Relaxed structures: Ge

In pure Ge, one Ge atom in 32 (site 1 of 2) was replaced by P or As. All runs used one cell of 32 atoms, in which the atoms and the lattice relaxed.

P substituting for Ge (site 1 of 2) in Ge (P63/mmc), 1 in 32, relaxed in PBE (GPAW):
{"group": "P3m1", "cell": {"a": 8.17, "c": 13.276}, "sites": [["Ge", "1a", 0, 0, 0.0928], ["Ge", "1a", 0, 0, 0.59], ["Ge", "1a", 0, 0, 0.9061], ["Ge", "1b", "1/3", "2/3", 0.6565], ["Ge", "1b", "1/3", "2/3", 0.8458], ["Ge", "1c", "2/3", "1/3", 0.1543], ["Ge", "1c", "2/3", "1/3", 0.3434], ["Ge", "3d", 0.0001, 0.5001, 0.9056], ["Ge", "3d", 0.0006, 0.5003, 0.595], ["Ge", "3d", 0.1659, 0.3318, 0.1548], ["Ge", "3d", 0.1662, 0.3324, 0.3453], ["Ge", "3d", 0.332, 0.166, 0.8446], ["Ge", "3d", 0.3338, 0.1669, 0.6541], ["Ge", "3d", 0.5002, 0.0003, 0.0935], ["Ge", "3d", 0.5021, 0.0042, 0.4089], ["P", "1a", 0, 0, 0.4058]]}

As substituting for Ge (site 1 of 2) in Ge (P63/mmc), 1 in 32, relaxed in PBE (GPAW):
{"group": "P3m1", "cell": {"a": 8.19, "c": 13.318}, "sites": [["As", "1a", 0, 0, 0.4057], ["Ge", "1a", 0, 0, 0.0935], ["Ge", "1a", 0, 0, 0.5962], ["Ge", "1a", 0, 0, 0.9066], ["Ge", "1b", "1/3", "2/3", 0.6563], ["Ge", "1b", "1/3", "2/3", 0.8455], ["Ge", "1c", "2/3", "1/3", 0.1536], ["Ge", "1c", "2/3", "1/3", 0.3428], ["Ge", "3d", 0.0001, 0.5, 0.9056], ["Ge", "3d", 0.0007, 0.5004, 0.5951], ["Ge", "3d", 0.1667, 0.3334, 0.1536], ["Ge", "3d", 0.1708, 0.3416, 0.3431], ["Ge", "3d", 0.3326, 0.1663, 0.8453], ["Ge", "3d", 0.3353, 0.1677, 0.6555], ["Ge", "3d", 0.5003, 0.0005, 0.0928], ["Ge", "3d", 0.5022, 0.0044, 0.4089]]}
